Relaxed structures: Mg2CdS2Te

Biaxial strain was applied to Mg2CdS2Te in the (001) plane. Positive strain is tensile. Indices refer to the conventional cell of the ordered crystal (Cmc21). The atoms and the rest of the lattice relaxed, so that the only stress is the imposed one.

Mg2CdS2Te (Cmc21), +1.5% biaxial strain in the (001) plane, relaxed in HSE06 (VASP):
{"group": "Cmc2_1", "cell": {"a": 12.975, "b": 7.395, "c": 6.747}, "sites": [["Cd", "4a", 0, 0.3044, 0.9627], ["Mg", "8b", 0.1838, 0.1514, 0.5055], ["S", "8b", 0.176, 0.1588, 0.8706], ["Te", "4a", 0, 0.3176, 0.3824]]}

Mg2CdS2Te (Cmc21), +1.5% biaxial strain in the (001) plane, relaxed in PBEsol (VASP):
{"group": "Cmc2_1", "cell": {"a": 12.865, "b": 7.369, "c": 6.723}, "sites": [["Cd", "4a", 0, 0.3045, 0.963], ["Mg", "8b", 0.1838, 0.1513, 0.5057], ["S", "8b", 0.175, 0.1591, 0.8711], ["Te", "4a", 0, 0.3202, 0.3808]]}

Mg2CdS2Te (Cmc21), +1.5% biaxial strain in the (001) plane, relaxed in r2SCAN (VASP):
{"group": "Cmc2_1", "cell": {"a": 12.986, "b": 7.381, "c": 6.741}, "sites": [["Cd", "4a", 0, 0.3047, 0.9619], ["Mg", "8b", 0.1839, 0.1508, 0.5058], ["S", "8b", 0.1763, 0.1592, 0.8707], ["Te", "4a", 0, 0.3162, 0.3826]]}

Mg2CdS2Te (Cmc21), +3% biaxial strain in the (001) plane, relaxed in HSE06 (VASP):
{"group": "Cmc2_1", "cell": {"a": 13.166, "b": 7.504, "c": 6.656}, "sites": [["Cd", "4a", 0, 0.3046, 0.9596], ["Mg", "8b", 0.1837, 0.1517, 0.5028], ["S", "8b", 0.1759, 0.1587, 0.8733], ["Te", "4a", 0, 0.3184, 0.3858]]}

Mg2CdS2Te (Cmc21), +3% biaxial strain in the (001) plane, relaxed in PBEsol (VASP):
{"group": "Cmc2_1", "cell": {"a": 13.055, "b": 7.478, "c": 6.619}, "sites": [["Cd", "4a", 0, 0.3042, 0.9593], ["Mg", "8b", 0.1836, 0.152, 0.5025], ["S", "8b", 0.1747, 0.1588, 0.8742], ["Te", "4a", 0, 0.3215, 0.3847]]}

Mg2CdS2Te (Cmc21), +3% biaxial strain in the (001) plane, relaxed in r2SCAN (VASP):
{"group": "Cmc2_1", "cell": {"a": 13.178, "b": 7.49, "c": 6.647}, "sites": [["Cd", "4a", 0, 0.3049, 0.9583], ["Mg", "8b", 0.1839, 0.1512, 0.503], ["S", "8b", 0.1762, 0.159, 0.8735], ["Te", "4a", 0, 0.317, 0.386]]}

Mg2CdS2Te (Cmc21), +4.5% biaxial strain in the (001) plane, relaxed in HSE06 (VASP):
{"group": "Cmc2_1", "cell": {"a": 13.358, "b": 7.613, "c": 6.554}, "sites": [["Cd", "4a", 0, 0.305, 0.9553], ["Mg", "8b", 0.1837, 0.1519, 0.5001], ["S", "8b", 0.1758, 0.1586, 0.8763], ["Te", "4a", 0, 0.3189, 0.3893]]}

Mg2CdS2Te (Cmc21), +4.5% biaxial strain in the (001) plane, relaxed in PBEsol (VASP):
{"group": "Cmc2_1", "cell": {"a": 13.245, "b": 7.586, "c": 6.502}, "sites": [["Cd", "4a", 0, 0.3045, 0.9541], ["Mg", "8b", 0.1835, 0.1522, 0.4993], ["S", "8b", 0.1746, 0.1588, 0.8778], ["Te", "4a", 0, 0.3221, 0.389]]}

Mg2CdS2Te (Cmc21), +4.5% biaxial strain in the (001) plane, relaxed in r2SCAN (VASP):
{"group": "Cmc2_1", "cell": {"a": 13.37, "b": 7.599, "c": 6.542}, "sites": [["Cd", "4a", 0, 0.3053, 0.9538], ["Mg", "8b", 0.1838, 0.1514, 0.5002], ["S", "8b", 0.1762, 0.1589, 0.8767], ["Te", "4a", 0, 0.3174, 0.3898]]}

Mg2CdS2Te (Cmc21), +4.5% biaxial strain in the (001) plane, other dimensions held, relaxed in HSE06 (VASP):
{"group": "Cmc2_1", "cell": {"a": 13.358, "b": 7.613, "c": 6.836}, "sites": [["Cd", "4a", 0, 0.3059, 0.964], ["Mg", "8b", 0.1838, 0.1513, 0.504], ["S", "8b", 0.1757, 0.159, 0.8713], ["Te", "4a", 0, 0.3189, 0.3827]]}

Mg2CdS2Te (Cmc21), +4.5% biaxial strain in the (001) plane, other dimensions held, relaxed in PBEsol (VASP):
{"group": "Cmc2_1", "cell": {"a": 13.245, "b": 7.586, "c": 6.819}, "sites": [["Cd", "4a", 0, 0.3054, 0.964], ["Mg", "8b", 0.1836, 0.1516, 0.5042], ["S", "8b", 0.1745, 0.1593, 0.872], ["Te", "4a", 0, 0.322, 0.3809]]}

Mg2CdS2Te (Cmc21), +4.5% biaxial strain in the (001) plane, other dimensions held, relaxed in r2SCAN (VASP):
{"group": "Cmc2_1", "cell": {"a": 13.37, "b": 7.599, "c": 6.831}, "sites": [["Cd", "4a", 0, 0.3059, 0.9634], ["Mg", "8b", 0.184, 0.151, 0.5042], ["S", "8b", 0.1761, 0.1592, 0.8713], ["Te", "4a", 0, 0.3177, 0.383]]}
